Relaxed structures: Ge3Si3N8

In Ge3Si3N8, one Si atom in 6 was replaced by Al or Sb. All runs used one cell of 28 atoms, in which the atoms and the lattice relaxed.

Al substituting for Si in Ge3Si3N8 (P-6), 1 in 6, relaxed in PBEsol (Quantum ESPRESSO):
28
Lattice="0 0 -6.0164 -3.9623 -6.81 0 -3.9542 6.8053 0" pbc="T T T"
Ge -4.189 -4.127 -4.492
N -3.964 -2.285 -4.496
Ge -2.257 -1.572 -4.512
Ge -5.438 -1.162 -4.513
N -2.562 0.266 -4.513
N -2.925 4.485 -4.499
N -6.429 2.093 -4.441
N -5.145 -4.62 -3.008
N -1.323 -2.027 -3.008
N -5.437 -0.123 -3.008
Si -2.601 1.189 -3.008
Si -5.622 1.622 -3.008
N -3.98 2.265 -3.008
Si -3.717 3.996 -3.008
N -6.429 2.093 -1.576
Ge -4.189 -4.127 -1.524
N -3.964 -2.285 -1.52
Ge -2.257 -1.572 -1.505
Ge -5.438 -1.162 -1.504
N -2.562 0.266 -1.503
N -2.925 4.485 -1.517
N -5.026 -4.691 0
N -1.33 -2.058 0
N -5.455 -0.185 0
Si -2.544 1.203 0
Al -5.581 1.65 0
N -3.854 2.308 0
Si -3.689 4.011 0

Sb substituting for Si in Ge3Si3N8 (P-6), 1 in 6, spin-polarized, relaxed in PBEsol (Quantum ESPRESSO):
28
Lattice="0 0 -6.1351 -3.952 -6.7461 0 -4.0325 6.793 0" pbc="T T T"
N -3.919 -2.272 -4.608
Ge -2.233 -1.529 -4.596
Ge -5.368 -1.141 -4.596
N -2.579 0.304 -4.601
N -2.956 4.553 -4.578
Ge -4.292 -4.061 -4.547
N -6.751 1.82 -4.355
N -5.317 -4.436 -3.068
N -1.304 -1.992 -3.068
N -5.263 -0.138 -3.068
Si -2.719 1.212 -3.068
Si -5.7 1.539 -3.068
N -4.111 2.299 -3.068
Si -3.758 4.035 -3.068
N -6.751 1.82 -1.78
Ge -4.292 -4.061 -1.588
N -2.956 4.553 -1.557
N -3.919 -2.272 -1.527
Ge -2.233 -1.529 -1.539
Ge -5.368 -1.141 -1.539
N -2.579 0.304 -1.534
N -5.02 -4.63 0
N -1.277 -1.991 0
N -5.377 -0.154 0
Si -2.538 1.203 0
Sb -5.748 1.85 0
N -3.779 2.393 0
Si -3.678 4.119 0
